Relaxed structures: Ga4Al4P7As

One point defect at a time was put into Ga4Al4P7As: Ga-on-Al antisite (site 1 of 4); Al vacancy (site 2 of 4); P vacancy (site 3 of 7). The perfect cell has 48 atoms. Its lattice was held, and the atoms relaxed.

A neutral Ga-on-Al antisite (site 1 of 4) in Ga4Al4P7As (P3m1), 48-atom cell, relaxed in PBEsol (VASP):
{"group": "P31m", "cell": {"a": 6.696, "c": 25.444}, "sites": [["Al", "1a", 0, 0, 0.4984], ["Al", "1a", 0, 0, 0.7465], ["Al", "2b", "1/3", "2/3", 0.0021], ["Al", "2b", "1/3", "2/3", 0.4984], ["Al", "2b", "1/3", "2/3", 0.7467], ["Al", "3c", 0, 0.3334, 0.1264], ["As", "1a", 0, 0, 0.8433], ["As", "2b", "1/3", "2/3", 0.8434], ["Ga", "1a", 0, 0, 0.0024], ["Ga", "1a", 0, 0, 0.2508], ["Ga", "2b", "1/3", "2/3", 0.2508], ["Ga", "3c", 0, 0.333, 0.8787], ["Ga", "3c", 0, 0.3333, 0.3746], ["Ga", "3c", 0, 0.3334, 0.6229], ["P", "1a", 0, 0, 0.0955], ["P", "1a", 0, 0, 0.3438], ["P", "1a", 0, 0, 0.5919], ["P", "2b", "1/3", "2/3", 0.0954], ["P", "2b", "1/3", "2/3", 0.3438], ["P", "2b", "1/3", "2/3", 0.5919], ["P", "3c", 0, 0.3322, 0.9714], ["P", "3c", 0, 0.3333, 0.2198], ["P", "3c", 0, 0.3333, 0.4676], ["P", "3c", 0, 0.3334, 0.716]]}

A neutral Al vacancy (site 2 of 4) in Ga4Al4P7As (P3m1), 48-atom cell, spin-polarized, relaxed in PBEsol (VASP):
{"group": "P31m", "cell": {"a": 6.696, "c": 25.444}, "sites": [["Al", "2b", "1/3", "2/3", 0.1246], ["Al", "3c", 0, 0.6662, 0.7469], ["Al", "3c", 0, 0.6662, 0.4972], ["Al", "3c", 0, 0.6704, 0.0069], ["As", "3c", 0, 0.6652, 0.8442], ["Ga", "1a", 0, 0, 0.3733], ["Ga", "1a", 0, 0, 0.6224], ["Ga", "1a", 0, 0, 0.8804], ["Ga", "2b", "1/3", "2/3", 0.3722], ["Ga", "2b", "1/3", "2/3", 0.6224], ["Ga", "2b", "1/3", "2/3", 0.8823], ["Ga", "3c", 0, 0.669, 0.2477], ["P", "1a", 0, 0, 0.2154], ["P", "1a", 0, 0, 0.4666], ["P", "1a", 0, 0, 0.7161], ["P", "1a", 0, 0, 0.972], ["P", "2b", "1/3", "2/3", 0.2183], ["P", "2b", "1/3", "2/3", 0.4659], ["P", "2b", "1/3", "2/3", 0.7158], ["P", "2b", "1/3", "2/3", 0.9746], ["P", "3c", 0, 0.6665, 0.5911], ["P", "3c", 0, 0.6684, 0.3417], ["P", "3c", 0, 0.6936, 0.0993]]}

A neutral P vacancy (site 3 of 7) in Ga4Al4P7As (P3m1), 48-atom cell, spin-polarized, relaxed in PBEsol (VASP):
{"group": "P31m", "cell": {"a": 6.696, "c": 25.444}, "sites": [["Al", "1a", 0, 0, 0.0029], ["Al", "1a", 0, 0, 0.4982], ["Al", "1a", 0, 0, 0.7456], ["Al", "2b", "1/3", "2/3", 0.0048], ["Al", "2b", "1/3", "2/3", 0.4934], ["Al", "2b", "1/3", "2/3", 0.746], ["Al", "3c", 0, 0.3286, 0.13], ["As", "1a", 0, 0, 0.8434], ["As", "2b", "1/3", "2/3", 0.8434], ["Ga", "1a", 0, 0, 0.265], ["Ga", "2b", "1/3", "2/3", 0.2517], ["Ga", "3c", 0, 0.3119, 0.3694], ["Ga", "3c", 0, 0.3338, 0.8793], ["Ga", "3c", 0, 0.3355, 0.6209], ["P", "1a", 0, 0, 0.0964], ["P", "1a", 0, 0, 0.5912], ["P", "2b", "1/3", "2/3", 0.0992], ["P", "2b", "1/3", "2/3", 0.3436], ["P", "2b", "1/3", "2/3", 0.5881], ["P", "3c", 0, 0.3252, 0.2241], ["P", "3c", 0, 0.3267, 0.4635], ["P", "3c", 0, 0.3341, 0.7145], ["P", "3c", 0, 0.3346, 0.9726]]}
